Relaxed structures: HfTiO4

Biaxial strain was applied to HfTiO4 in the (010) plane. Positive strain is tensile. Indices refer to the conventional cell of the ordered crystal (P21/m). The atoms and the rest of the lattice relaxed, so that the only stress is the imposed one.

HfTiO4 (P21/m), relaxed in PBE (VASP):
{"group": "P2_1/m", "cell": {"a": 6.085, "b": 3.637, "c": 6.932, "beta": 111.81}, "sites": [["Hf", "2e", 0.2291, 0.25, 0.2047], ["O", "2e", 0.0804, 0.25, 0.8853], ["O", "2e", 0.1471, 0.25, 0.4632], ["O", "2e", 0.3819, 0.75, 0.2874], ["O", "2e", 0.417, 0.75, 0.819], ["Ti", "2e", 0.3008, 0.25, 0.7326]]}

HfTiO4 (P21/m), -2.4% biaxial strain in the (010) plane, relaxed in PBE (VASP):
{"group": "P2_1/m", "cell": {"a": 5.944, "b": 3.685, "c": 6.76, "beta": 111.79}, "sites": [["Hf", "2e", 0.2353, 0.25, 0.209], ["O", "2e", 0.0754, 0.25, 0.8861], ["O", "2e", 0.1327, 0.25, 0.4599], ["O", "2e", 0.3873, 0.75, 0.2973], ["O", "2e", 0.4138, 0.75, 0.8208], ["Ti", "2e", 0.2977, 0.25, 0.7338]]}

HfTiO4 (P21/m), -1.2% biaxial strain in the (010) plane, relaxed in PBE (VASP):
{"group": "P2_1/m", "cell": {"a": 6.017, "b": 3.661, "c": 6.844, "beta": 111.79}, "sites": [["Hf", "2e", 0.2323, 0.25, 0.2068], ["O", "2e", 0.0781, 0.25, 0.8856], ["O", "2e", 0.1402, 0.25, 0.4617], ["O", "2e", 0.3844, 0.75, 0.2921], ["O", "2e", 0.4157, 0.75, 0.8199], ["Ti", "2e", 0.2995, 0.25, 0.7334]]}

HfTiO4 (P21/m), +1.2% biaxial strain in the (010) plane, relaxed in PBE (VASP):
{"group": "P2_1/m", "cell": {"a": 6.164, "b": 3.613, "c": 7.01, "beta": 111.79}, "sites": [["Hf", "2e", 0.2254, 0.25, 0.2032], ["O", "2e", 0.0824, 0.25, 0.885], ["O", "2e", 0.1548, 0.25, 0.4662], ["O", "2e", 0.3788, 0.75, 0.2829], ["O", "2e", 0.4193, 0.75, 0.8195], ["Ti", "2e", 0.3037, 0.25, 0.7333]]}

HfTiO4 (P21/m), +2.4% biaxial strain in the (010) plane, relaxed in PBE (VASP):
{"group": "P2_1/m", "cell": {"a": 6.237, "b": 3.585, "c": 7.093, "beta": 111.79}, "sites": [["Hf", "2e", 0.2212, 0.25, 0.2018], ["O", "2e", 0.0835, 0.25, 0.8848], ["O", "2e", 0.1615, 0.25, 0.4683], ["O", "2e", 0.3763, 0.75, 0.279], ["O", "2e", 0.4201, 0.75, 0.8198], ["Ti", "2e", 0.3057, 0.25, 0.7333]]}

HfTiO4 (P21/m), +2.4% biaxial strain in the (010) plane, other dimensions held, relaxed in PBE (VASP):
{"group": "P2_1/m", "cell": {"a": 6.237, "b": 3.637, "c": 7.093, "beta": 111.79}, "sites": [["Hf", "2e", 0.2252, 0.25, 0.2007], ["O", "2e", 0.0871, 0.25, 0.8856], ["O", "2e", 0.1639, 0.25, 0.4674], ["O", "2e", 0.374, 0.75, 0.2735], ["O", "2e", 0.419, 0.75, 0.8148], ["Ti", "2e", 0.3063, 0.25, 0.7326]]}
